ZnGeN2 (P-6m2)

This crystal was built from ZnSiN2 (P-6m2; itself made from BN by substitution) by replacing Si by Ge.

Structure relaxed by PBE+D3(BJ) in our DFT code. Relaxed separately: optB86b-vdW (VASP).

Computing times, on virtual CPUs of a shared Intel Xeon (Granite Rapids) server
Method | k-points | One run
PBE+D3(BJ) (our DFT code) | 15×15×7 | 41 s on 1 CPU
optB86b-vdW (VASP) | 15×15×7 | not given
r2SCAN (our DFT code) | 15×15×7 | 3.4 min on 1 CPU
One run is the wall time to compute the 4-atom cell from scratch, at fixed geometry with those k-points, plus any analysis of its bands, orbitals and charges, which differs between methods.

A machine-learned potential finds that this structure, once disturbed, distorts and gains at least 620 meV per atom. The density of states is a broadened average over interpolated bands, and can be 20% or more from the value at the Fermi level itself.

data_ZnGeN2
_symmetry_space_group_name_H-M 'P-6m2'
_symmetry_Int_Tables_number 187
_cell_length_a 3.252
_cell_length_b 3.252
_cell_length_c 5.651
_cell_angle_alpha 90
_cell_angle_beta 90
_cell_angle_gamma 120
loop_
_atom_site_label
_atom_site_fract_x
_atom_site_fract_y
_atom_site_fract_z
N1 0.6667 0.3333 0
N2 0.3333 0.6667 0.5
Ge1 0 0 0.5
Zn1 0 0 0

Formation energy (eV/atom): PBE+D3(BJ) gives 0.678, optB86b-vdW gives 0.600
Volume per atom (Å³): PBE+D3(BJ) gives 12.93, optB86b-vdW gives 13.24
Density of states at E_F (states/eV per atom): PBE+D3(BJ) gives 0.42, optB86b-vdW gives 0.42
Highest phonon at Γ (cm⁻¹): PBE+D3(BJ) gives 659

It has no band gap in PBE+D3(BJ). With 19×19×10 k-points in place of 15×15×7, PBE+D3(BJ) gives a density of states at E_F of 0.37 states/eV per atom. Local-orbital LDA in the program CP2K disagrees on the formation energy, giving 0.406 eV/atom.

A sample of this composition has been made, with a cell that fits Pna21 (Blanton et al., 2017).

At 0 K, PBE+D3(BJ) finds it unstable, with imaginary vibration at the zone centre (down to 222i cm⁻¹). In PBE+D3(BJ) it is unstable against its elements.